Relaxed structures: MgSe

Superlattices of MgSe and MgS were built with (001) interfaces. Each has n planes of Se and then n of S, and n was varied. Each stands free: its atoms and lattice relaxed, so the two kinds of layer share one in-plane lattice. The two pure crystals are given unstrained, in the same structure.

Mg2SeS (P4/mmm), 1 + 1 superlattice, relaxed in PBE (SIESTA):
{"group": "P4/mmm", "cell": {"a": 3.832, "c": 5.414}, "sites": [["Mg", "1a", 0, 0, 0], ["Mg", "1d", 0.5, 0.5, 0.5], ["S", "1c", 0.5, 0.5, 0], ["Se", "1b", 0, 0, 0.5]]}

Mg2SeS (P4/nmm), 2 + 2 superlattice, relaxed in PBE (SIESTA):
{"group": "P4/nmm", "origin": 2, "cell": {"a": 3.833, "c": 10.814}, "sites": [["Mg", "2c", 0.25, 0.25, 0.1181], ["Mg", "2c", 0.25, 0.25, 0.6353], ["S", "2c", 0.25, 0.25, 0.879], ["Se", "2c", 0.25, 0.25, 0.372]]}

Mg2SeS (P4/mmm), 3 + 3 superlattice, relaxed in PBE (SIESTA):
{"group": "P4/mmm", "cell": {"a": 3.834, "c": 16.216}, "sites": [["Mg", "1b", 0, 0, 0.5], ["Mg", "1c", 0.5, 0.5, 0], ["Mg", "2g", 0, 0, 0.1588], ["Mg", "2h", 0.5, 0.5, 0.3245], ["S", "1a", 0, 0, 0], ["S", "2h", 0.5, 0.5, 0.1607], ["Se", "1d", 0.5, 0.5, 0.5], ["Se", "2g", 0, 0, 0.3275]]}

Mg2SeS (P4/nmm), 4 + 4 superlattice, relaxed in PBE (SIESTA):
{"group": "P4/nmm", "origin": 2, "cell": {"a": 3.834, "c": 21.625}, "sites": [["Mg", "2c", 0.25, 0.25, 0.179], ["Mg", "2c", 0.25, 0.25, 0.4366], ["Mg", "2c", 0.25, 0.25, 0.6975], ["Mg", "2c", 0.25, 0.25, 0.9396], ["S", "2c", 0.25, 0.25, 0.0597], ["S", "2c", 0.25, 0.25, 0.8197], ["Se", "2c", 0.25, 0.25, 0.3057], ["Se", "2c", 0.25, 0.25, 0.5657]]}
